NiGeS2 (P4/nmm)

This crystal was derived from SnGeO2 (C2/m; itself made from SnO by substitution) by replacing Sn by Ni, then replacing O by S.

How was it computed?
VASP relaxed the cell in r2SCAN+rVV10, with PBE PAW potentials (S, Ni, Ge_d), a 520 eV cutoff, Gaussian smearing of 0.1 eV. That geometry also served for the hybrid HSE06 (VASP). A copy was also relaxed with rev-vdW-DF2 (VASP).

Computing times, on virtual CPUs of a shared Intel Xeon server
Method | k-points | One run
r2SCAN+rVV10 (VASP) | 9×9×4 | not given
rev-vdW-DF2 (VASP) | 9×9×4 | not given
HSE06 (VASP) | 8×8×4 | not given
PBEsol+DMFT (w2dynamics) | 8×8×4 | 7.8 min on 8 CPUs
One run is the wall time to compute the 8-atom cell from scratch, at fixed geometry with those k-points, plus any analysis of its bands, orbitals and charges, which differs between methods. HSE06 (VASP) takes its exact exchange from every second k-point along each axis. DMFT's k-points and times are for primitive cells, which can have fewer atoms, and one run covers its bands and all the iterations of its loop.

A machine-learned potential finds that this structure, once disturbed, distorts and gains at least 121 meV per atom. The properties listed below are for a state with no moment on Ni. The formation energy's elemental references include the S8 molecule. HSE06 tends to make a metal's bands too wide and its moments too large, so a GGA is often nearer to measurement. The density of states is a broadened average over interpolated bands, and can be 20% or more from the value at the Fermi level itself.

Where are the atoms?
The crystal is tetragonal (P4/nmm). Its primitive cell in fractional coordinates:
a, b, c = 4.27, 4.27, 8.189 Å; α, β, γ = 90°, 90°, 90°
S 0.75 0.25 0.2749
S 0.25 0.75 0.7251
S 0.75 0.25 0.7251
S 0.25 0.75 0.2749
Ge 0.75 0.75 0.8851
Ge 0.25 0.25 0.1149
Ni 0.75 0.75 0.3412
Ni 0.25 0.25 0.6588

What does the calculation predict?
Formation energy (eV/atom): r2SCAN+rVV10 gives −0.151, rev-vdW-DF2 gives −0.183
Volume per atom (Å³): r2SCAN+rVV10 gives 18.66, rev-vdW-DF2 gives 18.75
Density of states at E_F (states/eV per atom): r2SCAN+rVV10 gives 0.17, HSE06 gives 0.05, rev-vdW-DF2 gives 0.27

It has no band gap in r2SCAN+rVV10, and the states at the Fermi level are mainly Ni d and S p. It has none in HSE06 either. Dynamical mean-field theory (PBEsol+DMFT in w2dynamics; U = 8.9 eV and J = 0.93 eV on Ni d; a static U of 3 eV on S p) describes the paramagnet at 600 K. Such results depend on U and J, and some true Mott insulators stay metals. The paramagnet is a Fermi liquid. It has a mass enhancement of 1.2 and no large unscreened d moment.